Monoclinic W2MoSiGe5 from first principles

W2MoSiGe5 was derived from W2MoSi6 (C222; itself made from WSi2 by substitution) by replacing 83.3% of the Si by Ge in an ordered pattern.

The geometry is from PBEsol (Quantum ESPRESSO, 80 Ry cutoff) under symmetry constraints. Values from the machine-learned potential PET-MAD-S 1.6+D3(BJ), r2SCAN+D3(BJ)-ATM (our DFT code) and PW91 (VASP) follow a separate relaxation.

Computing times, on virtual CPUs of a shared Intel Xeon (Granite Rapids) server
Method | k-points | One run
PBEsol (Quantum ESPRESSO) | 6×6×4 | not given
PW91 (VASP) | 6×6×4 | not given
r2SCAN+D3(BJ)-ATM (our DFT code) | 6×6×4 | 70 s on 1 CPU
PBE0 (our DFT code) | 4×4×2 | 5.7 min on 1 CPU
PET-MAD-S 1.6+D3(BJ) | n/a | under 1 s on 1 CPU
One run is the wall time to compute the 9-atom cell from scratch, at fixed geometry with those k-points, plus any analysis of its bands, orbitals and charges, which differs between methods.

Formation energy (eV/atom): PBEsol gives −0.081, PET-MAD-S 1.6+D3(BJ) gives −0.019, r2SCAN+D3(BJ)-ATM gives 0.034, PW91 gives 0.044
Volume per atom (Å³): PBEsol gives 14.64, PET-MAD-S 1.6+D3(BJ) gives 14.41, r2SCAN+D3(BJ)-ATM gives 14.62, PW91 gives 15.26
Bulk modulus (GPa): PET-MAD-S 1.6+D3(BJ) gives 183

It has no band gap in PBEsol.

At 0 K, PET-MAD-S 1.6+D3(BJ) finds no imaginary vibration in a supercell of 72 atoms. Its PBEsol energy of mixing from W2MoSi6 and W2MoGe6 in the C222 structure is +17 meV/atom.

The crystal is monoclinic (C2). Its primitive cell in POSCAR format:
W2MoSiGe5
1.0
2.3731 -4.1269 -0.0047
2.3731 4.1269 -0.0047
-0.0135 0 6.729
Ge Si Mo W
5 1 1 2
Direct
0.8328 0.667 0.6658
0.1641 0.8359 0
0.6676 0.8361 0.3283
0.1639 0.3324 0.6717
0.333 0.1672 0.3342
0.8333 0.1667 0
0.5009 0.4991 0
0.9992 0.4949 0.3302
0.5051 0.0008 0.6698